Relaxed structures: BiSb

Shear strain was applied to BiSb between [001] and [010]. The strain is the decrease of the right angle between them, in hundredths of a radian. Indices refer to the conventional cell of the ordered crystal (P2/m). On the hexagonal axes of the simpler crystal in which Bi and Sb aren't told apart, [010] is of the type <11-20>. Only the atoms relaxed in the strained cells.

BiSb (P2/m), relaxed in LDA (SIESTA):
{"group": "P2/m", "cell": {"a": 4.556, "b": 13.275, "c": 6.398, "beta": 93.15}, "sites": [["Bi", "2m", 0.0259, 0, 0.2391], ["Bi", "4o", 0.4706, 0.1732, 0.2617], ["Sb", "2n", 0.4683, 0.5, 0.2703], ["Sb", "4o", 0.027, 0.34, 0.2295]]}

BiSb (P2/m), +1.5% shear strain between [001] and [010], relaxed in PBEsol (VASP):
{"group": "P-1", "cell": {"a": 4.574, "b": 6.417, "c": 13.3, "alpha": 89.14, "beta": 89.95, "gamma": 86.48}, "sites": [["Bi", "2i", 0.0268, 0.7612, 0.0003], ["Bi", "2i", 0.4686, 0.738, 0.1735], ["Bi", "2i", 0.4689, 0.738, 0.8259], ["Sb", "2i", 0.0273, 0.771, 0.3409], ["Sb", "2i", 0.0276, 0.7711, 0.6597], ["Sb", "2i", 0.468, 0.7293, 0.4997]]}

BiSb (P2/m), +3% shear strain between [001] and [010], relaxed in PBEsol (VASP):
{"group": "P-1", "cell": {"a": 4.574, "b": 6.418, "c": 13.301, "alpha": 88.28, "beta": 89.89, "gamma": 86.48}, "sites": [["Bi", "2i", 0.0265, 0.7613, 0.0006], ["Bi", "2i", 0.4685, 0.738, 0.1732], ["Bi", "2i", 0.4691, 0.7378, 0.8256], ["Sb", "2i", 0.027, 0.7711, 0.3412], ["Sb", "2i", 0.0275, 0.7712, 0.66], ["Sb", "2i", 0.468, 0.7291, 0.4994]]}

BiSb (P2/m), +4.5% shear strain between [001] and [010], relaxed in PBEsol (VASP):
{"group": "P-1", "cell": {"a": 4.574, "b": 6.419, "c": 13.303, "alpha": 87.42, "beta": 89.84, "gamma": 86.48}, "sites": [["Bi", "2i", 0.0263, 0.7615, 0.001], ["Bi", "2i", 0.4685, 0.738, 0.1729], ["Bi", "2i", 0.4692, 0.7377, 0.8253], ["Sb", "2i", 0.0268, 0.7713, 0.3416], ["Sb", "2i", 0.0273, 0.7713, 0.6604], ["Sb", "2i", 0.4681, 0.729, 0.4991]]}

BiSb (P2/m), +4.5% shear strain between [001] and [010], relaxed in LDA (SIESTA):
{"group": "P-1", "cell": {"a": 4.554, "b": 6.399, "c": 13.281, "alpha": 87.42, "beta": 89.85, "gamma": 86.86}, "sites": [["Bi", "2i", 0.0251, 0.7614, 0.0011], ["Bi", "2i", 0.4706, 0.738, 0.8262], ["Bi", "2i", 0.4709, 0.7382, 0.1724], ["Sb", "2i", 0.0265, 0.7708, 0.661], ["Sb", "2i", 0.0268, 0.7707, 0.341], ["Sb", "2i", 0.4685, 0.7296, 0.4994]]}
